Crystal record: Ti3CN2 (P-3m1)

The starting structure is that of TiN (Fm-3m), with 1/3 of the N replaced by C in one ordered arrangement.

VASP relaxed the cell in PBE, with PBE PAW potentials (C, N, Ti_sv), a 520 eV cutoff, Gaussian smearing of 0.1 eV. A copy was also relaxed with the machine-learned potential PET-MAD-S 1.6.

Computing times, on virtual CPUs of a shared server
Method | k-points | One run
PBE (VASP) | 15×15×5 | 2.3 min on 1 CPU
PET-MAD-S 1.6 | n/a | under 1 s on 1 CPU
One run is the wall time to compute the 6-atom cell from scratch, at fixed geometry with those k-points, plus any analysis of its bands, orbitals and charges, which differs between methods.

The density of states is a broadened average over interpolated bands, and can be 20% or more from the value at the Fermi level itself. The formation energy's elemental references include diamond-cubic C.

data_Ti3CN2
_symmetry_space_group_name_H-M 'P-3m1'
_symmetry_Int_Tables_number 164
_cell_length_a 3.025
_cell_length_b 3.025
_cell_length_c 7.412
_cell_angle_alpha 90
_cell_angle_beta 90
_cell_angle_gamma 120
loop_
_atom_site_label
_atom_site_fract_x
_atom_site_fract_y
_atom_site_fract_z
C1 0 0 0.5
N1 0.6667 0.3333 0.1629
Ti1 0 0 0
Ti2 0.3333 0.6667 0.3349

Property | PBE | PET-MAD-S 1.6
Formation energy (eV/atom) | −1.477 | −1.712
Volume per atom (Å³) | 9.79 | 9.79
Bulk modulus (GPa) | 267 | 252
Density of states at E_F (states/eV per atom) | 0.39 | n/a
Shear modulus (GPa) | 191 | 166
Highest phonon at Γ (cm⁻¹) | 642 | 609

It has no band gap in PBE, and the states at the Fermi level are mainly Ti d.

A sample of this composition has been made, with a cell that fits Fm-3m (Kickinger, 2018).

At 0 K, PBE finds no imaginary vibration at the zone centre.